Trigonal NaTl2CrCl6 from first principles

The starting structure is a calculated one, made by putting other elements into a structure from the Materials Project or the Crystallography Open Database and relaxing it with the learned potential PET-OMat.

Method
The geometry is from HSE06 (our DFT code, 420 eV cutoff) under symmetry constraints. Values from r2SCAN (our DFT code) and the machine-learned potential MACE-MPA-0 follow a separate relaxation.

Computing times, on virtual CPUs of a shared Intel Xeon server
Method | k-points | One run
HSE06 (our DFT code) | 4×4×4 | 1.8 min on 4 CPUs
r2SCAN (our DFT code) | 4×4×4 | 1.9 min on 1 CPU
r2SCAN+rVV10 (our DFT code) | 4×4×4 | 60 s on 1 CPU
HISS (our DFT code) | 3×3×2 | 80 s on 2 CPUs
MACE-MPA-0 | n/a | under 1 s on 1 CPU
PBEsol+DMFT (w2dynamics) | 6×6×6 | not given
One run is the wall time to compute the 10-atom cell from scratch, at fixed geometry with those k-points, plus any analysis of its bands, orbitals and charges, which differs between methods. DMFT's k-points and times are for primitive cells, which can have fewer atoms, and one run covers its bands and all the iterations of its loop.

Spin-orbit coupling is left out of the properties listed below, though the crystal holds Tl. Bulk NaTl2CrCl6 was computed with parallel spins. At its relaxed geometry under PBEsol, the lower of two antiparallel starts ends within 15 meV per magnetic atom, so the true order is left open.

Structure
The crystal is trigonal (P-3m1). Its primitive cell in POSCAR format:
NaTl2CrCl6
1.0
7.1088 0 0
-3.5544 6.1564 0
0 0 6.8221
Na Cl Cr Tl
1 6 1 2
Direct
0 0 0
0.3113 0.1556 0.7017
0.6887 0.8444 0.2983
0.8444 0.1556 0.7017
0.1556 0.8444 0.2983
0.8444 0.6887 0.7017
0.1556 0.3113 0.2983
0 0 0.5
0.6667 0.3333 0.3574
0.3333 0.6667 0.6426

Stability
At 0 K, PBEsol in our DFT code finds no imaginary vibration at the zone centre, though PBEsol in the program GPAW finds a vibration that is very soft or unstable.

Properties
Property | Method and value
Band gap (eV) | HSE06 gives 3.98, r2SCAN gives 2.57
Formation energy (eV/atom) | HSE06 gives −1.425, r2SCAN gives −1.527, MACE-MPA-0 gives −1.337
Spin moment per atom (μB) | HSE06 gives 0.30, r2SCAN gives 0.30
Volume per atom (Å³) | HSE06 gives 29.86, r2SCAN gives 28.28, MACE-MPA-0 gives 29.98
Harmonic-mean electron mass (m_e) | r2SCAN gives 1.714

Dynamical mean-field theory (PBEsol+DMFT in w2dynamics; U = 5.7 eV and J = 0.7 eV on Cr d; a static U of 4 eV on Cl p) describes the paramagnet at 600 K. Such results depend on U and J, and a gap is typically 0.6 eV off. The paramagnet is an insulator, whose states are 67% Cr d just below the gap and 67% just above. It has a gap of about 2.5 eV and unscreened d moments of up to 3.1 μB.